BaMoO4 (P21/m)

The starting structure is a calculated one from the Alexandria database (agm002173437).

Structure relaxed by HSE06 in a DFT program. Also run on that structure: the hybrid HISS+SOC. Relaxed separately: r2SCAN and the machine-learned potential PET-MAD-S 1.6.

Computing times, on virtual CPUs of a shared AMD EPYC server
Method | k-points | One run
HSE06 | 6×4×4 | 90 s on 2 CPUs
r2SCAN | 6×4×4 | 54 s on 1 CPU
HISS+SOC | 3×3×2 | 3.2 min on 2 CPUs
PET-MAD-S 1.6 | n/a | under 1 s on 1 CPU
One run is the wall time to compute the 12-atom cell from scratch, at fixed geometry with those k-points, plus any analysis of its bands, orbitals and charges, which differs between methods.

HISS is a doubly range-separated hybrid on PBE, with exact exchange only at middle range.

Monoclinic, P21/m (No. 11), with a = 4.768 Å, b = 5.910 Å, c = 7.589 Å, β = 95.9°
O 2e (0.332, 1/4, 0.005), 2e (0.223, 3/4, 0.219), 4f (0.293, 0.010, 0.660)
Mo 2e (0.414, 1/4, 0.787)
Ba 2e (0.172, 1/4, 0.321)

Mo has 4 O at 1.74 to 1.78 Å.

Property | Method and value
Band gap (eV) | HSE06 gives 5.79, r2SCAN gives 4.50, HISS+SOC gives 6.53
Formation energy (eV/atom) | HSE06 gives −2.527, r2SCAN gives −2.707
Volume per atom (Å³) | HSE06 gives 17.73, r2SCAN gives 17.25, PET-MAD-S 1.6 gives 17.22
Bulk modulus (GPa) | PET-MAD-S 1.6 gives 40
Harmonic-mean hole mass (m_e) | r2SCAN gives 3.16
Shear modulus (GPa) | PET-MAD-S 1.6 gives 16
Debye temperature from elasticity (K) | PET-MAD-S 1.6 gives 235
Highest TO phonon at Γ (cm⁻¹) | PET-MAD-S 1.6 gives 903

r2SCAN+rVV10 in a DFT program has no result, as its relaxation didn't settle in 14 steps.

A sample of this composition has been made, with a cell that fits I41/a (Panchal et al., 2006).

At 0 K, PBEsol in a DFT program finds no imaginary vibration at the zone centre.